Crystal record: NaLi2AgIn2Ga2S8 (C2)

NaLi2AgIn2Ga2S8 was built from Li2InGaS4 (I-4) by replacing 50% of the Li by Na in an ordered pattern, then replacing 50% of the Na by Ag in an ordered pattern.

Method
PBEsol: plane-wave DFT (GPAW), gave the structure
HSE06: hybrid DFT (VASP), at the PBEsol geometry
PET-OMAD-S: machine-learned potential, relaxed for itself

Computing times, on virtual CPUs of a shared Intel Xeon server
Method | k-points | One run
PBEsol (GPAW) | 4×4×3 | 3.8 min on 2 CPUs
r2SCAN (VASP) | 4×4×3 | not given
mTASK (VASP) | 4×4×3 | not given
HSE06 (VASP) | 2×2×2 | not given
RS-DDH (VASP) | 2×2×2 | not given
PET-OMAD-S | n/a | under 1 s on 1 CPU
One run is the wall time to compute the 16-atom cell from scratch, at fixed geometry with those k-points, plus any analysis of its bands, orbitals and charges, which differs between methods. One run of RS-DDH (VASP) leaves out the run for its permittivity.

The formation energy's elemental references include the S8 molecule.

Structure
The crystal is monoclinic (C2). Its primitive cell in POSCAR format:
NaLi2AgIn2Ga2S8
1.0
2.9008 2.899 -5.3569
2.9008 2.899 5.3569
5.8151 -5.8116 0
Ag Na Li S Ga In
1 1 2 8 2 2
Direct
0.0011 0.9989 0
0.5009 0.4991 0.5
0.0016 0.5015 0.246
0.4985 0.9984 0.754
0.6487 0.3708 0.7638
0.1472 0.8815 0.2536
0.6148 0.8777 0.0118
0.0967 0.3788 0.5129
0.6292 0.3513 0.2362
0.1185 0.8528 0.7464
0.1223 0.3852 0.9882
0.6212 0.9033 0.4871
0.9982 0.4982 0.7539
0.5018 0.0018 0.2461
0.5006 0.4994 0
0.9987 0.0013 0.5

Properties
Band gap (eV): PBEsol gives 1.74, HSE06 gives 2.97
Formation energy (eV/atom): PBEsol gives −0.833, PET-OMAD-S gives −0.830
Volume per atom (Å³): PBEsol gives 22.58, PET-OMAD-S gives 22.41
Bulk modulus (GPa): PET-OMAD-S gives 45

In PBEsol the gap is direct in this ordered cell; the valence edge is mainly S p and Ag d.

Stability
At 0 K, PET-OMAD-S finds no imaginary vibration in a supercell of 64 atoms. Its PBEsol energy of mixing from NaLiInGaS4 and LiAgInGaS4 in the I-4 structure is +4 meV/atom.